Relaxed structures: CoNi3Si8

Biaxial strain was applied to CoNi3Si8 in the (100) plane. Positive strain is tensile. Indices refer to the conventional cell of the ordered crystal (C2/m). On the cubic axes of the simpler crystal in which Co and Ni aren't told apart, (100) is of the type {111}. The atoms and the rest of the lattice relaxed, so that the only stress is the imposed one.

CoNi3Si8 (C2/m), relaxed in PBEsol (VASP):
{"group": "C2/m", "cell": {"a": 12.564, "b": 3.793, "c": 6.546, "beta": 100.19}, "sites": [["Co", "2d", 0, 0.5, 0.5], ["Ni", "2a", 0, 0, 0], ["Ni", "4i", 0.2491, 0.5, 0.2486], ["Si", "4i", 0.0606, 0.5, 0.19], ["Si", "4i", 0.0615, 0, 0.6837], ["Si", "4i", 0.1857, 0.5, 0.5624], ["Si", "4i", 0.1862, 0, 0.0619]]}

CoNi3Si8 (C2/m), relaxed in vdW-DF-C09 (SIESTA):
{"group": "C2/m", "cell": {"a": 12.66, "b": 3.823, "c": 6.598, "beta": 100.19}, "sites": [["Co", "2d", 0, 0.5, 0.5], ["Ni", "2a", 0, 0, 0], ["Ni", "4i", 0.2489, 0.5, 0.2485], ["Si", "4i", 0.0605, 0.5, 0.1899], ["Si", "4i", 0.0615, 0, 0.6836], ["Si", "4i", 0.1858, 0.5, 0.5625], ["Si", "4i", 0.1862, 0, 0.0619]]}

CoNi3Si8 (C2/m), -2% biaxial strain in the (100) plane, relaxed in PBEsol (VASP):
{"group": "C2/m", "cell": {"a": 12.72, "b": 3.717, "c": 6.415, "beta": 99.87}, "sites": [["Co", "2d", 0, 0.5, 0.5], ["Ni", "2a", 0, 0, 0], ["Ni", "4i", 0.249, 0.5, 0.2487], ["Si", "4i", 0.0626, 0.5, 0.1905], ["Si", "4i", 0.0633, 0, 0.6845], ["Si", "4i", 0.1839, 0.5, 0.5619], ["Si", "4i", 0.1842, 0, 0.0611]]}

CoNi3Si8 (C2/m), -2% biaxial strain in the (100) plane, relaxed in vdW-DF-C09 (SIESTA):
{"group": "C2/m", "cell": {"a": 12.818, "b": 3.746, "c": 6.466, "beta": 99.89}, "sites": [["Co", "2d", 0, 0.5, 0.5], ["Ni", "2a", 0, 0, 0], ["Ni", "4i", 0.2489, 0.5, 0.2487], ["Si", "4i", 0.0625, 0.5, 0.1905], ["Si", "4i", 0.0634, 0, 0.6846], ["Si", "4i", 0.184, 0.5, 0.562], ["Si", "4i", 0.1842, 0, 0.0609]]}

CoNi3Si8 (C2/m), -1% biaxial strain in the (100) plane, relaxed in PBEsol (VASP):
{"group": "C2/m", "cell": {"a": 12.637, "b": 3.755, "c": 6.48, "beta": 100.05}, "sites": [["Co", "2d", 0, 0.5, 0.5], ["Ni", "2a", 0, 0, 0], ["Ni", "4i", 0.249, 0.5, 0.2486], ["Si", "4i", 0.0615, 0.5, 0.1903], ["Si", "4i", 0.0624, 0, 0.6841], ["Si", "4i", 0.1849, 0.5, 0.5621], ["Si", "4i", 0.1852, 0, 0.0615]]}

CoNi3Si8 (C2/m), -1% biaxial strain in the (100) plane, relaxed in vdW-DF-C09 (SIESTA):
{"group": "C2/m", "cell": {"a": 12.737, "b": 3.785, "c": 6.532, "beta": 100.08}, "sites": [["Co", "2d", 0, 0.5, 0.5], ["Ni", "2a", 0, 0, 0], ["Ni", "4i", 0.2489, 0.5, 0.2486], ["Si", "4i", 0.0614, 0.5, 0.1902], ["Si", "4i", 0.0624, 0, 0.6842], ["Si", "4i", 0.1849, 0.5, 0.5621], ["Si", "4i", 0.1852, 0, 0.0614]]}

CoNi3Si8 (C2/m), +1% biaxial strain in the (100) plane, relaxed in PBEsol (VASP):
{"group": "C2/m", "cell": {"a": 12.494, "b": 3.831, "c": 6.611, "beta": 100.3}, "sites": [["Co", "2d", 0, 0.5, 0.5], ["Ni", "2a", 0, 0, 0], ["Ni", "4i", 0.2491, 0.5, 0.2486], ["Si", "4i", 0.0596, 0.5, 0.1897], ["Si", "4i", 0.0606, 0, 0.6831], ["Si", "4i", 0.1866, 0.5, 0.5627], ["Si", "4i", 0.1872, 0, 0.0625]]}

CoNi3Si8 (C2/m), +1% biaxial strain in the (100) plane, relaxed in vdW-DF-C09 (SIESTA):
{"group": "C2/m", "cell": {"a": 12.587, "b": 3.861, "c": 6.664, "beta": 100.27}, "sites": [["Co", "2d", 0, 0.5, 0.5], ["Ni", "2a", 0, 0, 0], ["Ni", "4i", 0.249, 0.5, 0.2486], ["Si", "4i", 0.0595, 0.5, 0.1896], ["Si", "4i", 0.0606, 0, 0.683], ["Si", "4i", 0.1867, 0.5, 0.5628], ["Si", "4i", 0.1872, 0, 0.0625]]}

CoNi3Si8 (C2/m), +2% biaxial strain in the (100) plane, relaxed in PBEsol (VASP):
{"group": "C2/m", "cell": {"a": 12.431, "b": 3.869, "c": 6.677, "beta": 100.37}, "sites": [["Co", "2d", 0, 0.5, 0.5], ["Ni", "2a", 0, 0, 0], ["Ni", "4i", 0.2492, 0.5, 0.2487], ["Si", "4i", 0.0588, 0.5, 0.1893], ["Si", "4i", 0.0597, 0, 0.6826], ["Si", "4i", 0.1874, 0.5, 0.5631], ["Si", "4i", 0.1881, 0, 0.063]]}

CoNi3Si8 (C2/m), +2% biaxial strain in the (100) plane, relaxed in vdW-DF-C09 (SIESTA):
{"group": "C2/m", "cell": {"a": 12.522, "b": 3.899, "c": 6.73, "beta": 100.34}, "sites": [["Co", "2d", 0, 0.5, 0.5], ["Ni", "2a", 0, 0, 0], ["Ni", "4i", 0.2491, 0.5, 0.2487], ["Si", "4i", 0.0587, 0.5, 0.1892], ["Si", "4i", 0.0597, 0, 0.6826], ["Si", "4i", 0.1875, 0.5, 0.5632], ["Si", "4i", 0.1882, 0, 0.0631]]}

CoNi3Si8 (C2/m), +2% biaxial strain in the (100) plane, other dimensions held, relaxed in PBEsol (VASP):
{"group": "C2/m", "cell": {"a": 12.573, "b": 3.869, "c": 6.677, "beta": 100.39}, "sites": [["Co", "2d", 0, 0.5, 0.5], ["Ni", "2a", 0, 0, 0], ["Ni", "4i", 0.2491, 0.5, 0.2487], ["Si", "4i", 0.0594, 0.5, 0.1897], ["Si", "4i", 0.0603, 0, 0.6828], ["Si", "4i", 0.1867, 0.5, 0.5628], ["Si", "4i", 0.1875, 0, 0.0626]]}

CoNi3Si8 (C2/m), +2% biaxial strain in the (100) plane, other dimensions held, relaxed in vdW-DF-C09 (SIESTA):
{"group": "C2/m", "cell": {"a": 12.668, "b": 3.899, "c": 6.73, "beta": 100.39}, "sites": [["Co", "2d", 0, 0.5, 0.5], ["Ni", "2a", 0, 0, 0], ["Ni", "4i", 0.2491, 0.5, 0.2488], ["Si", "4i", 0.0593, 0.5, 0.1896], ["Si", "4i", 0.0603, 0, 0.6829], ["Si", "4i", 0.1867, 0.5, 0.5629], ["Si", "4i", 0.1875, 0, 0.0626]]}
